Relaxed structures: MgZn3O4

One point defect at a time was put into MgZn3O4: O vacancy (site 4 of 8); Mg-on-Zn antisite (site 1 of 6). The perfect cell has 48 atoms. Its lattice was held, and the atoms relaxed.

A neutral O vacancy (site 4 of 8) in MgZn3O4 (P3m1), 48-atom cell, relaxed in r2SCAN (VASP):
{"group": "P31m", "cell": {"a": 5.631, "c": 20.731}, "sites": [["Mg", "1a", 0, 0, 0.0009], ["Mg", "2b", "1/3", "2/3", 0.9988], ["Mg", "3c", 0, 0.6644, 0.6295], ["O", "1a", 0, 0, 0.154], ["O", "1a", 0, 0, 0.4061], ["O", "1a", 0, 0, 0.9061], ["O", "2b", "1/3", "2/3", 0.1544], ["O", "2b", "1/3", "2/3", 0.4075], ["O", "2b", "1/3", "2/3", 0.6544], ["O", "2b", "1/3", "2/3", 0.9033], ["O", "3c", 0, 0.6654, 0.0278], ["O", "3c", 0, 0.6666, 0.2806], ["O", "3c", 0, 0.6692, 0.5343], ["O", "3c", 0, 0.6752, 0.7769], ["Zn", "1a", 0, 0, 0.2501], ["Zn", "1a", 0, 0, 0.5014], ["Zn", "1a", 0, 0, 0.7338], ["Zn", "2b", "1/3", "2/3", 0.2502], ["Zn", "2b", "1/3", "2/3", 0.5034], ["Zn", "2b", "1/3", "2/3", 0.7515], ["Zn", "3c", 0, 0.6655, 0.3763], ["Zn", "3c", 0, 0.6658, 0.1234], ["Zn", "3c", 0, 0.6716, 0.8727]]}

A neutral O vacancy (site 4 of 8) in MgZn3O4 (P3m1), 48-atom cell, relaxed in PBEsol (VASP):
{"group": "P31m", "cell": {"a": 5.631, "c": 20.73}, "sites": [["Mg", "1a", 0, 0, 0.0011], ["Mg", "2b", "1/3", "2/3", 0.9992], ["Mg", "3c", 0, 0.6656, 0.6294], ["O", "1a", 0, 0, 0.1541], ["O", "1a", 0, 0, 0.4064], ["O", "1a", 0, 0, 0.9057], ["O", "2b", "1/3", "2/3", 0.1545], ["O", "2b", "1/3", "2/3", 0.4072], ["O", "2b", "1/3", "2/3", 0.6546], ["O", "2b", "1/3", "2/3", 0.9031], ["O", "3c", 0, 0.6655, 0.0283], ["O", "3c", 0, 0.6667, 0.2806], ["O", "3c", 0, 0.6687, 0.5338], ["O", "3c", 0, 0.675, 0.7768], ["Zn", "1a", 0, 0, 0.25], ["Zn", "1a", 0, 0, 0.5017], ["Zn", "1a", 0, 0, 0.7347], ["Zn", "2b", "1/3", "2/3", 0.2502], ["Zn", "2b", "1/3", "2/3", 0.5029], ["Zn", "2b", "1/3", "2/3", 0.7513], ["Zn", "3c", 0, 0.6659, 0.1237], ["Zn", "3c", 0, 0.6661, 0.3763], ["Zn", "3c", 0, 0.6711, 0.8726]]}

A neutral Mg-on-Zn antisite (site 1 of 6) in MgZn3O4 (P3m1), 48-atom cell, relaxed in r2SCAN (VASP):
{"group": "P31m", "cell": {"a": 5.631, "c": 20.731}, "sites": [["Mg", "1a", 0, 0, 0.6265], ["Mg", "1a", 0, 0, 0.8751], ["Mg", "2b", "1/3", "2/3", 0.6266], ["Mg", "3c", 0, 0.3347, 0.0008], ["O", "1a", 0, 0, 0.0274], ["O", "1a", 0, 0, 0.2795], ["O", "1a", 0, 0, 0.5311], ["O", "1a", 0, 0, 0.7803], ["O", "2b", "1/3", "2/3", 0.0285], ["O", "2b", "1/3", "2/3", 0.2793], ["O", "2b", "1/3", "2/3", 0.5312], ["O", "2b", "1/3", "2/3", 0.7796], ["O", "3c", 0, 0.3308, 0.9055], ["O", "3c", 0, 0.3326, 0.1538], ["O", "3c", 0, 0.3332, 0.6541], ["O", "3c", 0, 0.3334, 0.4048], ["Zn", "1a", 0, 0, 0.1232], ["Zn", "1a", 0, 0, 0.3754], ["Zn", "2b", "1/3", "2/3", 0.1243], ["Zn", "2b", "1/3", "2/3", 0.3753], ["Zn", "2b", "1/3", "2/3", 0.8758], ["Zn", "3c", 0, 0.3325, 0.7499], ["Zn", "3c", 0, 0.3329, 0.2499], ["Zn", "3c", 0, 0.3334, 0.5006]]}

A neutral Mg-on-Zn antisite (site 1 of 6) in MgZn3O4 (P3m1), 48-atom cell, relaxed in PBEsol (VASP):
{"group": "P31m", "cell": {"a": 5.631, "c": 20.73}, "sites": [["Mg", "1a", 0, 0, 0.6268], ["Mg", "1a", 0, 0, 0.8746], ["Mg", "2b", "1/3", "2/3", 0.6266], ["Mg", "3c", 0, 0.3347, 0.0012], ["O", "1a", 0, 0, 0.028], ["O", "1a", 0, 0, 0.2794], ["O", "1a", 0, 0, 0.531], ["O", "1a", 0, 0, 0.7794], ["O", "2b", "1/3", "2/3", 0.029], ["O", "2b", "1/3", "2/3", 0.2793], ["O", "2b", "1/3", "2/3", 0.5308], ["O", "2b", "1/3", "2/3", 0.7797], ["O", "3c", 0, 0.3315, 0.9055], ["O", "3c", 0, 0.3328, 0.1539], ["O", "3c", 0, 0.3334, 0.4047], ["O", "3c", 0, 0.3336, 0.6542], ["Zn", "1a", 0, 0, 0.1237], ["Zn", "1a", 0, 0, 0.3752], ["Zn", "2b", "1/3", "2/3", 0.1244], ["Zn", "2b", "1/3", "2/3", 0.3752], ["Zn", "2b", "1/3", "2/3", 0.8759], ["Zn", "3c", 0, 0.3331, 0.2498], ["Zn", "3c", 0, 0.3332, 0.7496], ["Zn", "3c", 0, 0.3332, 0.5005]]}
